Relaxed structures: Mo2S3Te

A uniaxial stress strained Mo2S3Te along [100]. Positive strain is tensile. Indices refer to the conventional cell of the ordered crystal (Imm2). The atoms and the rest of the lattice relaxed, so that the only stress is the imposed one.

Mo2S3Te (Imm2), -1.6% uniaxial strain along [100], relaxed in PBE+D3(BJ) (VASP):
{"group": "Imm2", "cell": {"a": 3.177, "b": 25.714, "c": 5.571}, "sites": [["Mo", "2a", 0, 0, 0.6651], ["Mo", "2b", 0, 0.5, 0.6663], ["Mo", "4d", 0, 0.2496, 0.3349], ["S", "4d", 0, 0.0605, 0.3319], ["S", "4d", 0, 0.3089, 0.6657], ["S", "4d", 0, 0.4399, 0.3342], ["Te", "4d", 0, 0.1734, 0.6676]]}

Mo2S3Te (Imm2), -0.8% uniaxial strain along [100], relaxed in PBE+D3(BJ) (VASP):
{"group": "Imm2", "cell": {"a": 3.203, "b": 25.688, "c": 5.562}, "sites": [["Mo", "2a", 0, 0, 0.6649], ["Mo", "2b", 0, 0.5, 0.6661], ["Mo", "4d", 0, 0.2496, 0.335], ["S", "4d", 0, 0.0604, 0.3311], ["S", "4d", 0, 0.3088, 0.6664], ["S", "4d", 0, 0.44, 0.3335], ["Te", "4d", 0, 0.1735, 0.6686]]}

Mo2S3Te (Imm2), +0.8% uniaxial strain along [100], relaxed in PBE+D3(BJ) (VASP):
{"group": "Imm2", "cell": {"a": 3.255, "b": 25.624, "c": 5.543}, "sites": [["Mo", "2a", 0, 0, 0.6657], ["Mo", "2b", 0, 0.5, 0.6644], ["Mo", "4d", 0, 0.2504, 0.3352], ["S", "4d", 0, 0.0599, 0.3318], ["S", "4d", 0, 0.1915, 0.6681], ["S", "4d", 0, 0.4397, 0.3296], ["Te", "4d", 0, 0.3264, 0.6703]]}

Mo2S3Te (Imm2), +1.6% uniaxial strain along [100], relaxed in PBE+D3(BJ) (VASP):
{"group": "Imm2", "cell": {"a": 3.281, "b": 25.588, "c": 5.533}, "sites": [["Mo", "2a", 0, 0, 0.6654], ["Mo", "2b", 0, 0.5, 0.664], ["Mo", "4d", 0, 0.2503, 0.3354], ["S", "4d", 0, 0.0599, 0.3309], ["S", "4d", 0, 0.1916, 0.669], ["S", "4d", 0, 0.4397, 0.3287], ["Te", "4d", 0, 0.3264, 0.6713]]}

Mo2S3Te (Imm2), +1.6% uniaxial strain along [100], other dimensions held, relaxed in PBE+D3(BJ) (VASP):
{"group": "Imm2", "cell": {"a": 3.281, "b": 25.653, "c": 5.553}, "sites": [["Mo", "2a", 0, 0, 0.6654], ["Mo", "2b", 0, 0.5, 0.6642], ["Mo", "4d", 0, 0.2503, 0.3354], ["S", "4d", 0, 0.0597, 0.3312], ["S", "4d", 0, 0.1918, 0.6687], ["S", "4d", 0, 0.4399, 0.3291], ["Te", "4d", 0, 0.3261, 0.6709]]}
